Relaxed structures: BiSb

The crystal structure of BiSb was changed from P4/mmm to Pm, rocksalt or R3m. The composition was held, and the atoms and the lattice relaxed within each structure's symmetry.

BiSb (P4/mmm), started as P4/mmm, unstable to distortion according to a learned potential, relaxed in r2SCAN (VASP):
{"group": "P4/mmm", "cell": {"a": 4.5, "c": 3.174}, "sites": [["Bi", "1b", 0, 0, 0.5], ["Sb", "1d", 0.5, 0.5, 0.5]]}

BiSb (P4/mmm), started as P4/mmm, unstable to distortion according to a learned potential, relaxed in PBEsol (VASP):
{"group": "P4/mmm", "cell": {"a": 4.46, "c": 3.142}, "sites": [["Bi", "1b", 0, 0, 0.5], ["Sb", "1d", 0.5, 0.5, 0.5]]}

BiSb (Fm-3m), unstable to distortion according to a learned potential, relaxed in r2SCAN (VASP):
{"group": "Fm-3m", "cell": {"a": 6.354}, "sites": [["Bi", "4a", 0, 0, 0], ["Sb", "4b", 0, 0, 0.5]]}
